CuGaO2 (Cmc21)

The starting structure is that of SnO (Cmc2_1), with Sn replaced by equal parts of Cu and Ga in one ordered arrangement.

How was it computed?
Structure relaxed by rev-vdW-DF2 in the program VASP.

Computing times, on virtual CPUs of a shared server
Method | k-points | One run
rev-vdW-DF2 (VASP) | 13×13×3 | 2.6 min on 4 CPUs
r2SCAN+rVV10 (VASP) | 13×13×3 | 5.2 min on 12 CPUs
One run is the wall time to compute the 8-atom cell from scratch, at fixed geometry with those k-points, plus any analysis of its bands, orbitals and charges, which differs between methods.

A machine-learned potential finds that this structure, once disturbed, distorts and gains at least 16 meV per atom. The density of states is a broadened average over interpolated bands, and can be 20% or more from the value at the Fermi level itself.

Where are the atoms?
data_CuGaO2
_symmetry_space_group_name_H-M 'Cmc21'
_symmetry_Int_Tables_number 36
_cell_length_a 3.225
_cell_length_b 5.587
_cell_length_c 10.763
_cell_angle_alpha 90
_cell_angle_beta 90
_cell_angle_gamma 90
loop_
_atom_site_label
_atom_site_fract_x
_atom_site_fract_y
_atom_site_fract_z
O1 0 0.3003 0.0334
O2 0 0.0302 0.7616
Cu1 0 0.0422 0.4596
Ga1 0 0.3035 0.2038

What does the calculation predict?
Method | Formation energy (eV/atom) | Volume per atom (Å³) | Density of states at E_F (states/eV per atom)
rev-vdW-DF2 | −1.179 | 12.12 | 0.39

It has no band gap in rev-vdW-DF2, and the states at the Fermi level are mainly Cu d and O p.

What has been measured?
A sample of this composition has been made, with a cell that fits R-3m (quoted by Cerutti Torres et al., 2024).